Relaxed structures: NiS2

In NiS2, every Ni atom was replaced by Pd or Pt. Each began in the structure of NiS2, and the atoms and the lattice relaxed within its symmetry.

NiS2 (Pnnm), relaxed in r2SCAN (VASP):
{"group": "Pnnm", "cell": {"a": 4.575, "b": 5.571, "c": 3.506}, "sites": [["Ni", "2a", 0, 0, 0], ["S", "4g", 0.1812, 0.3899, 0]]}

NiS2 (Pnnm), relaxed in PBEsol (VASP):
{"group": "Pnnm", "cell": {"a": 4.519, "b": 5.499, "c": 3.478}, "sites": [["Ni", "2a", 0, 0, 0], ["S", "4g", 0.186, 0.3876, 0]]}

NiS2 (Pnnm), relaxed in mBEEF (VASP):
{"group": "Pnnm", "cell": {"a": 4.521, "b": 5.683, "c": 3.511}, "sites": [["Ni", "2a", 0, 0, 0], ["S", "4g", 0.1804, 0.3932, 0]]}

PdS2 (Pnnm), unstable to distortion according to a learned potential, relaxed in r2SCAN (VASP):
{"group": "Pnnm", "cell": {"a": 4.821, "b": 5.751, "c": 3.843}, "sites": [["Pd", "2a", 0, 0, 0], ["S", "4g", 0.1712, 0.3981, 0]]}

PdS2 (Pnnm), unstable to distortion according to a learned potential, relaxed in PBEsol (VASP):
{"group": "Pnnm", "cell": {"a": 4.741, "b": 5.7, "c": 3.805}, "sites": [["Pd", "2a", 0, 0, 0], ["S", "4g", 0.1767, 0.3972, 0]]}

PdS2 (Pnnm), unstable to distortion according to a learned potential, relaxed in mBEEF (VASP):
{"group": "Pnnm", "cell": {"a": 4.834, "b": 5.666, "c": 3.916}, "sites": [["Pd", "2a", 0, 0, 0], ["S", "4g", 0.1693, 0.3978, 0]]}

PtS2 (Pnnm), relaxed in r2SCAN (VASP):
{"group": "Pnnm", "cell": {"a": 5.336, "b": 5.51, "c": 3.673}, "sites": [["Pt", "2a", 0, 0, 0], ["S", "4g", 0.2467, 0.3691, 0]]}

PtS2 (Pnnm), relaxed in mBEEF (VASP):
{"group": "Pnnm", "cell": {"a": 5.317, "b": 5.471, "c": 3.65}, "sites": [["Pt", "2a", 0, 0, 0], ["S", "4g", 0.2481, 0.8666, 0.5]]}

PtS2 (Pnnm), held on the lattice of NiS2, relaxed in r2SCAN (VASP):
{"group": "Pnnm", "cell": {"a": 4.576, "b": 5.569, "c": 3.507}, "sites": [["Pt", "2a", 0, 0, 0], ["S", "4g", 0.1743, 0.3957, 0]]}

PtS2 (Pnnm), held on the lattice of NiS2, relaxed in PBEsol (VASP):
{"group": "Pnnm", "cell": {"a": 4.519, "b": 5.5, "c": 3.478}, "sites": [["Pt", "2a", 0, 0, 0], ["S", "4g", 0.1783, 0.3947, 0]]}

PtS2 (Pnnm), held on the lattice of NiS2, relaxed in mBEEF (VASP):
{"group": "Pnnm", "cell": {"a": 4.517, "b": 5.691, "c": 3.509}, "sites": [["Pt", "2a", 0, 0, 0], ["S", "4g", 0.1751, 0.3965, 0]]}
